Crystal record: Sn5Te (C2/m)

This crystal was modelled from Zr5Te (C2/m) by replacing Zr by Sn.

We optimised the atoms and lattice with plane-wave r2SCAN, keeping the symmetry. For comparison we relaxed it with the hybrid HSE06 and PBEsol.

Computing times, on virtual CPUs of a shared AMD EPYC server
Method | k-points | One run
r2SCAN | 14×14×8 | 3.5 min on 2 CPUs
PBEsol | 14×14×8 | 1.9 min on 2 CPUs
r2SCAN+SOC | 14×14×8 | 3.5 min on 8 CPUs
HSE06 | 11×11×7 | 1.9 min on 16 CPUs
One run is the wall time to compute the 6-atom cell from scratch, at fixed geometry with those k-points, plus any analysis of its bands, orbitals and charges, which differs between methods.

The cell's proportions changed by 26% as it relaxed. A machine-learned potential finds that this structure, once disturbed, distorts and gains at least 19 meV per atom. HSE06 tends to make a metal's bands too wide and its moments too large, so a GGA is often nearer to measurement. The density of states is a broadened average over interpolated bands, and can be 20% or more from the value at the Fermi level itself.

Property | r2SCAN | HSE06 | PBEsol
Formation energy (eV/atom) | 0.191 | 0.132 | −0.027
Volume per atom (Å³) | 27.61 | 27.33 | 26.52
Bulk modulus (GPa) | n/a | n/a | 55
Density of states at E_F (states/eV per atom) | 0.46 | 0.46 | 0.50
Shear modulus (GPa) | n/a | n/a | 19
Debye temperature from elasticity (K) | n/a | n/a | 177

It has no band gap in r2SCAN, and the states at the Fermi level are mainly Sn p. It has none in HSE06 either. The machine-learned potential SevenNet-l3i5 has no result, as it relaxes the parent to another structure.

At 0 K, r2SCAN finds it unstable, with imaginary vibration at the zone centre (down to 40i cm⁻¹), though PBEsol finds no imaginary vibration at the zone centre. In r2SCAN it is unstable against its elements.

data_Sn5Te
_symmetry_space_group_name_H-M 'C2/m'
_symmetry_Int_Tables_number 12
_cell_length_a 11.832
_cell_length_b 3.768
_cell_length_c 7.839
_cell_angle_alpha 90
_cell_angle_beta 108.59
_cell_angle_gamma 90
loop_
_atom_site_label
_atom_site_fract_x
_atom_site_fract_y
_atom_site_fract_z
Sn1 0 0 0
Sn2 0.3319 0 0.1601
Sn3 0.6593 0 0.3257
Te1 0 0 0.5